Relaxed structures: WO3

In WO3, every O atom was replaced by S or Se. Each began in the structure of WO3, and the atoms and the lattice relaxed within its symmetry.

WO3 (P21/c), relaxed in MS0 (VASP):
{"group": "P2_1/c", "cell": {"a": 5.365, "b": 5.317, "c": 7.727, "beta": 90.02}, "sites": [["O", "4e", 0.0026, 0.0006, 0.2245], ["O", "4e", 0.25, 0.2015, 0.5055], ["O", "4e", 0.4958, 0.5009, 0.7246], ["W", "4e", 0.2501, 0.2285, 0.7809]]}

WO3 (P21/c), relaxed in HISS (our DFT code):
{"group": "P2_1/c", "cell": {"a": 5.304, "b": 5.291, "c": 7.716, "beta": 90.02}, "sites": [["O", "4e", 0.0044, 0.0036, 0.7671], ["O", "4e", 0.25, 0.7199, 0.9957], ["O", "4e", 0.4973, 0.0019, 0.7671], ["W", "4e", 0.2499, 0.7258, 0.718]]}

WO3 (P21/c), relaxed in LDA (SIESTA):
{"group": "P2_1/c", "cell": {"a": 5.211, "b": 5.093, "c": 7.565, "beta": 92.43}, "sites": [["O", "4e", 0.0563, 0.0495, 0.788], ["O", "4e", 0.2483, 0.6722, 0.9906], ["O", "4e", 0.4512, 0.0542, 0.2115], ["W", "4e", 0.2457, 0.739, 0.7176]]}

WS3 (P4/ncc), relaxed in MS0 (VASP):
{"group": "P4/ncc", "origin": 2, "cell": {"a": 5.792, "c": 12.335}, "sites": [["S", "4c", 0.25, 0.25, 0.0265], ["S", "8f", 0.1128, 0.6128, 0.75], ["W", "4c", 0.25, 0.25, 0.1975]]}

WS3 (P4/ncc), relaxed in HSE06 (our DFT code) (doubtful: it relaxed to a cell whose proportions differ from the given one's by over 8%):
{"group": "P4/ncc", "origin": 2, "cell": {"a": 5.771, "c": 12.898}, "sites": [["S", "4c", 0.25, 0.25, 0.0368], ["S", "8f", 0.114, 0.614, 0.75], ["W", "4c", 0.25, 0.25, 0.1993]]}

WS3 (P4/ncc), relaxed in HISS (our DFT code):
{"group": "P4/ncc", "origin": 2, "cell": {"a": 5.744, "c": 12.299}, "sites": [["S", "4c", 0.25, 0.25, 0.0273], ["S", "8f", 0.117, 0.617, 0.75], ["W", "4c", 0.25, 0.25, 0.1966]]}

WSe3 (Imma), relaxed in r2SCAN (our DFT code):
{"group": "Imma", "cell": {"a": 7.016, "b": 8.748, "c": 6.037}, "sites": [["Se", "4e", 0, 0.25, 0.3014], ["Se", "8g", 0.25, 0.1015, 0.75], ["W", "4b", 0, 0, 0.5]]}

WSe3 (Imma), relaxed in MS0 (VASP):
{"group": "Imma", "cell": {"a": 6.988, "b": 8.702, "c": 6.037}, "sites": [["Se", "4e", 0, 0.25, 0.3016], ["Se", "8g", 0.25, 0.1026, 0.75], ["W", "4b", 0, 0, 0.5]]}

WSe3 (Imma), relaxed in HSE06 (our DFT code):
{"group": "Imma", "cell": {"a": 6.977, "b": 8.681, "c": 6.012}, "sites": [["Se", "4e", 0, 0.25, 0.1984], ["Se", "8g", 0.25, 0.1035, 0.75], ["W", "4a", 0, 0, 0]]}

WSe3 (Imma), relaxed in HISS (our DFT code):
{"group": "Imma", "cell": {"a": 6.989, "b": 8.596, "c": 5.956}, "sites": [["Se", "4e", 0, 0.25, 0.204], ["Se", "8g", 0.25, 0.1054, 0.75], ["W", "4a", 0, 0, 0]]}

WSe3 (Imma), relaxed in LDA (SIESTA):
{"group": "Imma", "cell": {"a": 7.038, "b": 8.707, "c": 5.845}, "sites": [["Se", "4e", 0, 0.25, 0.2132], ["Se", "8g", 0.25, 0.1016, 0.75], ["W", "4a", 0, 0, 0]]}
